Relaxed structures: HfTaSnSe6

Hydrostatic pressure was applied to HfTaSnSe6. The atoms and the lattice relaxed at each pressure.

HfTaSnSe6 (Cm), relaxed in rev-vdW-DF2 (VASP):
{"group": "Cm", "cell": {"a": 13.882, "b": 3.68, "c": 8.951, "beta": 103.87}, "sites": [["Hf", "2a", 0.3308, 0, 0.6589], ["Se", "2a", 0.0362, 0, 0.3217], ["Se", "2a", 0.1495, 0.5, 0.0469], ["Se", "2a", 0.187, 0.5, 0.6385], ["Se", "2a", 0.309, 0, 0.3517], ["Se", "2a", 0.347, 0, 0.9628], ["Se", "2a", 0.4706, 0.5, 0.6771], ["Sn", "2a", 0.4967, 0.5, 0.9967], ["Ta", "2a", 0.1732, 0.5, 0.3457]]}

HfTaSnSe6 (Cm), at 1.5 GPa, relaxed in r2SCAN+D3(BJ) (VASP):
{"group": "Cm", "cell": {"a": 13.661, "b": 3.653, "c": 8.827, "beta": 103.71}, "sites": [["Hf", "2a", 0.3311, 0, 0.6594], ["Se", "2a", 0.0343, 0, 0.3197], ["Se", "2a", 0.1475, 0.5, 0.0428], ["Se", "2a", 0.1868, 0.5, 0.6385], ["Se", "2a", 0.3097, 0, 0.3514], ["Se", "2a", 0.3488, 0, 0.966], ["Se", "2a", 0.4722, 0.5, 0.6807], ["Sn", "2a", 0.4967, 0.5, 0.9978], ["Ta", "2a", 0.1729, 0.5, 0.3437]]}

HfTaSnSe6 (Cm), at 1.5 GPa, relaxed in rev-vdW-DF2 (VASP):
{"group": "Cm", "cell": {"a": 13.574, "b": 3.654, "c": 8.797, "beta": 102.81}, "sites": [["Hf", "2a", 0.3301, 0, 0.6585], ["Se", "2a", 0.034, 0, 0.3235], ["Se", "2a", 0.1516, 0.5, 0.0434], ["Se", "2a", 0.1842, 0.5, 0.6418], ["Se", "2a", 0.3123, 0, 0.3489], ["Se", "2a", 0.3444, 0, 0.966], ["Se", "2a", 0.4728, 0.5, 0.6751], ["Sn", "2a", 0.4967, 0.5, 0.9967], ["Ta", "2a", 0.174, 0.5, 0.3462]]}

HfTaSnSe6 (Cm), at 3 GPa, relaxed in r2SCAN+D3(BJ) (VASP):
{"group": "Cm", "cell": {"a": 13.445, "b": 3.631, "c": 8.718, "beta": 103.05}, "sites": [["Hf", "2a", 0.3306, 0, 0.6592], ["Se", "2a", 0.0326, 0, 0.3208], ["Se", "2a", 0.149, 0.5, 0.0406], ["Se", "2a", 0.1849, 0.5, 0.6409], ["Se", "2a", 0.3118, 0, 0.3495], ["Se", "2a", 0.3472, 0, 0.968], ["Se", "2a", 0.4738, 0.5, 0.6791], ["Sn", "2a", 0.4968, 0.5, 0.9976], ["Ta", "2a", 0.1734, 0.5, 0.3444]]}

HfTaSnSe6 (Cm), at 3 GPa, relaxed in rev-vdW-DF2 (VASP):
{"group": "Cm", "cell": {"a": 13.374, "b": 3.629, "c": 8.69, "beta": 102.22}, "sites": [["Hf", "2a", 0.3295, 0, 0.6581], ["Se", "2a", 0.0325, 0, 0.3245], ["Se", "2a", 0.1531, 0.5, 0.0412], ["Se", "2a", 0.1822, 0.5, 0.6443], ["Se", "2a", 0.3145, 0, 0.347], ["Se", "2a", 0.3428, 0, 0.9679], ["Se", "2a", 0.4742, 0.5, 0.6737], ["Sn", "2a", 0.4967, 0.5, 0.9965], ["Ta", "2a", 0.1746, 0.5, 0.3468]]}

HfTaSnSe6 (Cm), at 4.5 GPa, relaxed in r2SCAN+D3(BJ) (VASP):
{"group": "Cm", "cell": {"a": 13.282, "b": 3.61, "c": 8.632, "beta": 102.6}, "sites": [["Hf", "2a", 0.3303, 0, 0.659], ["Se", "2a", 0.0313, 0, 0.3217], ["Se", "2a", 0.1502, 0.5, 0.0389], ["Se", "2a", 0.1834, 0.5, 0.6429], ["Se", "2a", 0.3134, 0, 0.348], ["Se", "2a", 0.3459, 0, 0.9694], ["Se", "2a", 0.475, 0.5, 0.6779], ["Sn", "2a", 0.4968, 0.5, 0.9974], ["Ta", "2a", 0.1738, 0.5, 0.3449]]}

HfTaSnSe6 (Cm), at 4.5 GPa, relaxed in rev-vdW-DF2 (VASP):
{"group": "Cm", "cell": {"a": 13.225, "b": 3.606, "c": 8.606, "beta": 101.84}, "sites": [["Hf", "2a", 0.329, 0, 0.6578], ["Se", "2a", 0.0313, 0, 0.3253], ["Se", "2a", 0.1542, 0.5, 0.0396], ["Se", "2a", 0.1808, 0.5, 0.6463], ["Se", "2a", 0.3162, 0, 0.3454], ["Se", "2a", 0.3415, 0, 0.9694], ["Se", "2a", 0.4753, 0.5, 0.6726], ["Sn", "2a", 0.4967, 0.5, 0.9963], ["Ta", "2a", 0.1751, 0.5, 0.3474]]}
